Relaxed structures: Sr2GaVO6

In Sr2GaVO6, one O atom in 24 was replaced by N, F or Cl. All runs used one cell of 40 atoms, in which the atoms and the lattice relaxed.

F substituting for O in Sr2GaVO6 (Fm-3m), 1 in 24, spin-polarized, relaxed in PBE:
{"group": "P4mm", "cell": {"a": 7.758, "c": 7.857}, "sites": [["F", "1b", 0.5, 0.5, 0.2467], ["Ga", "1a", 0, 0, 0.0012], ["Ga", "1b", 0.5, 0.5, 0.9918], ["Ga", "2c", 0, 0.5, 0.501], ["O", "1a", 0, 0, 0.2561], ["O", "1a", 0, 0, 0.7441], ["O", "1b", 0.5, 0.5, 0.7447], ["O", "2c", 0, 0.5, 0.2432], ["O", "2c", 0, 0.5, 0.7545], ["O", "4e", 0, 0.2445, 0.4997], ["O", "4e", 0, 0.2559, 0.9997], ["O", "4f", 0.2467, 0.5, 0.0009], ["O", "4f", 0.2606, 0.5, 0.494], ["Sr", "4d", 0.244, 0.244, 0.7531], ["Sr", "4d", 0.2468, 0.2468, 0.2507], ["V", "1a", 0, 0, 0.4992], ["V", "1b", 0.5, 0.5, 0.5227], ["V", "2c", 0, 0.5, 0.0021]]}

Cl substituting for O in Sr2GaVO6 (Fm-3m), 1 in 24, spin-polarized, relaxed in PBE:
40
Lattice="0.0016 7.5609 -0.0001 0.0007 -0.0001 7.5276 9.2945 0.0017 0.0007" pbc="T T T"
O 0.133 1.934 0.003
O 7.386 3.792 0.019
V 9.071 3.787 0.005
O 7.099 7.56 0.007
Ga 8.93 7.561 0.006
O 4.752 0.003 1.848
Sr 1.878 1.832 1.815
Sr 6.587 1.827 1.805
O 0.156 3.786 1.848
O 5.09 3.783 1.781
Sr 1.89 5.735 1.817
Sr 6.581 5.738 1.805
O 0.14 7.558 1.92
O 7.048 3.792 3.741
O 7.329 7.56 3.742
O 2.458 0.005 3.774
Ga 4.307 0.006 3.768
O 0.083 1.837 3.755
O 4.967 1.943 3.765
Cl 2.649 3.781 3.771
V 5.077 3.783 3.766
Ga 8.926 3.784 3.757
O 4.957 5.623 3.766
O 0.094 5.729 3.761
V 9.028 7.561 3.755
O 0.102 0.003 5.6
O 4.789 0.004 5.673
Sr 1.855 1.831 5.703
Sr 6.612 1.822 5.715
O 0.117 3.78 5.676
O 5.13 3.781 5.743
Sr 1.871 5.739 5.703
Sr 6.607 5.742 5.716
O 2.622 0.007 7.509
V 4.36 0.005 7.52
O 4.787 1.768 7.521
O 2.494 3.777 7.51
Ga 4.354 3.778 7.519
O 0.146 5.632 7.526
O 4.775 5.798 7.52
